Relaxed structures: Sc2GaN3

Biaxial strain was applied to Sc2GaN3 in the (001) plane. Positive strain is tensile. Indices refer to the conventional cell of the ordered crystal (Immm). On the cubic axes of the simpler crystal in which Sc and Ga aren't told apart, (001) is of the type {110}. The atoms and the rest of the lattice relaxed, so that the only stress is the imposed one.

Sc2GaN3 (Immm), relaxed in r2SCAN (VASP):
{"group": "Immm", "cell": {"a": 3.125, "b": 4.492, "c": 9.28}, "sites": [["Ga", "2a", 0, 0, 0], ["N", "2d", 0, 0.5, 0], ["N", "4j", 0, 0.5, 0.3391], ["Sc", "4i", 0, 0, 0.3344]]}

Sc2GaN3 (Immm), relaxed in SG4 (VASP):
{"group": "Immm", "cell": {"a": 3.109, "b": 4.462, "c": 9.216}, "sites": [["Ga", "2a", 0, 0, 0], ["N", "2d", 0, 0.5, 0], ["N", "4j", 0, 0.5, 0.3381], ["Sc", "4i", 0, 0, 0.3341]]}

Sc2GaN3 (Immm), -1.2% biaxial strain in the (001) plane, relaxed in r2SCAN (VASP):
{"group": "Immm", "cell": {"a": 3.088, "b": 4.438, "c": 9.338}, "sites": [["Ga", "2a", 0, 0, 0], ["N", "2d", 0, 0.5, 0], ["N", "4j", 0, 0.5, 0.3391], ["Sc", "4i", 0, 0, 0.3347]]}

Sc2GaN3 (Immm), -1.2% biaxial strain in the (001) plane, relaxed in PBEsol (Quantum ESPRESSO):
{"group": "Immm", "cell": {"a": 3.07, "b": 4.405, "c": 9.27}, "sites": [["Ga", "2a", 0, 0, 0], ["N", "2d", 0, 0.5, 0], ["N", "4j", 0, 0.5, 0.3376], ["Sc", "4i", 0, 0, 0.3344]]}

Sc2GaN3 (Immm), -1.2% biaxial strain in the (001) plane, relaxed in SG4 (VASP):
{"group": "Immm", "cell": {"a": 3.072, "b": 4.408, "c": 9.276}, "sites": [["Ga", "2a", 0, 0, 0], ["N", "2d", 0, 0.5, 0], ["N", "4j", 0, 0.5, 0.338], ["Sc", "4i", 0, 0, 0.3345]]}

Sc2GaN3 (Immm), +1.2% biaxial strain in the (001) plane, relaxed in r2SCAN (VASP):
{"group": "Immm", "cell": {"a": 3.163, "b": 4.546, "c": 9.228}, "sites": [["Ga", "2a", 0, 0, 0], ["N", "2d", 0, 0.5, 0], ["N", "4j", 0, 0.5, 0.339], ["Sc", "4i", 0, 0, 0.3341]]}

Sc2GaN3 (Immm), +1.2% biaxial strain in the (001) plane, relaxed in PBEsol (Quantum ESPRESSO):
{"group": "Immm", "cell": {"a": 3.145, "b": 4.512, "c": 9.156}, "sites": [["Ga", "2a", 0, 0, 0], ["N", "2d", 0, 0.5, 0], ["N", "4j", 0, 0.5, 0.3376], ["Sc", "4i", 0, 0, 0.3338]]}

Sc2GaN3 (Immm), +1.2% biaxial strain in the (001) plane, relaxed in SG4 (VASP):
{"group": "Immm", "cell": {"a": 3.146, "b": 4.515, "c": 9.161}, "sites": [["Ga", "2a", 0, 0, 0], ["N", "2d", 0, 0.5, 0], ["N", "4j", 0, 0.5, 0.338], ["Sc", "4i", 0, 0, 0.3338]]}

Sc2GaN3 (Immm), +2.4% biaxial strain in the (001) plane, relaxed in r2SCAN (VASP):
{"group": "Immm", "cell": {"a": 3.201, "b": 4.6, "c": 9.183}, "sites": [["Ga", "2a", 0, 0, 0], ["N", "2d", 0, 0.5, 0], ["N", "4j", 0, 0.5, 0.3389], ["Sc", "4i", 0, 0, 0.3338]]}

Sc2GaN3 (Immm), +2.4% biaxial strain in the (001) plane, relaxed in PBEsol (Quantum ESPRESSO):
{"group": "Immm", "cell": {"a": 3.182, "b": 4.566, "c": 9.107}, "sites": [["Ga", "2a", 0, 0, 0], ["N", "2d", 0, 0.5, 0], ["N", "4j", 0, 0.5, 0.3376], ["Sc", "4i", 0, 0, 0.3335]]}

Sc2GaN3 (Immm), +2.4% biaxial strain in the (001) plane, relaxed in SG4 (VASP):
{"group": "Immm", "cell": {"a": 3.184, "b": 4.569, "c": 9.112}, "sites": [["Ga", "2a", 0, 0, 0], ["N", "2d", 0, 0.5, 0], ["N", "4j", 0, 0.5, 0.338], ["Sc", "4i", 0, 0, 0.3335]]}

Sc2GaN3 (Immm), +2.4% biaxial strain in the (001) plane, other dimensions held, relaxed in r2SCAN (VASP):
{"group": "Immm", "cell": {"a": 3.201, "b": 4.6, "c": 9.28}, "sites": [["Ga", "2a", 0, 0, 0], ["N", "2d", 0, 0.5, 0], ["N", "4j", 0, 0.5, 0.3388], ["Sc", "4i", 0, 0, 0.3342]]}

Sc2GaN3 (Immm), +2.4% biaxial strain in the (001) plane, other dimensions held, relaxed in PBEsol (Quantum ESPRESSO):
{"group": "Immm", "cell": {"a": 3.182, "b": 4.566, "c": 9.21}, "sites": [["Ga", "2a", 0, 0, 0], ["N", "2d", 0, 0.5, 0], ["N", "4j", 0, 0.5, 0.3374], ["Sc", "4i", 0, 0, 0.3339]]}

Sc2GaN3 (Immm), +2.4% biaxial strain in the (001) plane, other dimensions held, relaxed in SG4 (VASP):
{"group": "Immm", "cell": {"a": 3.184, "b": 4.569, "c": 9.216}, "sites": [["Ga", "2a", 0, 0, 0], ["N", "2d", 0, 0.5, 0], ["N", "4j", 0, 0.5, 0.3378], ["Sc", "4i", 0, 0, 0.3339]]}
